Relaxed structures: W3Mo

Shear strain was applied to W3Mo between [001] and [010]. The strain is the decrease of the right angle between them, in hundredths of a radian. Indices refer to the conventional cell of the ordered crystal (P2/m). On the cubic axes of the simpler crystal in which Mo and W aren't told apart, [001] is of the type <311> and [010] is of the type <110>. Only the atoms relaxed in the strained cells.

W3Mo (P2/m), +1.5% shear strain between [001] and [010], relaxed in PBEsol (VASP):
{"group": "P-1", "cell": {"a": 2.724, "b": 4.464, "c": 5.222, "alpha": 89.14, "beta": 80.04, "gamma": 89.85}, "sites": [["Mo", "1a", 0, 0, 0], ["W", "1f", 0.5, 0, 0.5], ["W", "2i", 0.2486, 0.5001, 0.2499]]}

W3Mo (P2/m), +3% shear strain between [001] and [010], relaxed in PBEsol (VASP):
{"group": "P-1", "cell": {"a": 2.724, "b": 4.465, "c": 5.222, "alpha": 88.28, "beta": 80.04, "gamma": 89.7}, "sites": [["Mo", "1a", 0, 0, 0], ["W", "1f", 0.5, 0, 0.5], ["W", "2i", 0.2486, 0.5003, 0.2499]]}

W3Mo (P2/m), +4.5% shear strain between [001] and [010], relaxed in PBEsol (VASP):
{"group": "P-1", "cell": {"a": 2.724, "b": 4.465, "c": 5.223, "alpha": 87.42, "beta": 80.04, "gamma": 89.55}, "sites": [["Mo", "1a", 0, 0, 0], ["W", "1f", 0.5, 0, 0.5], ["W", "2i", 0.2485, 0.5004, 0.2499]]}
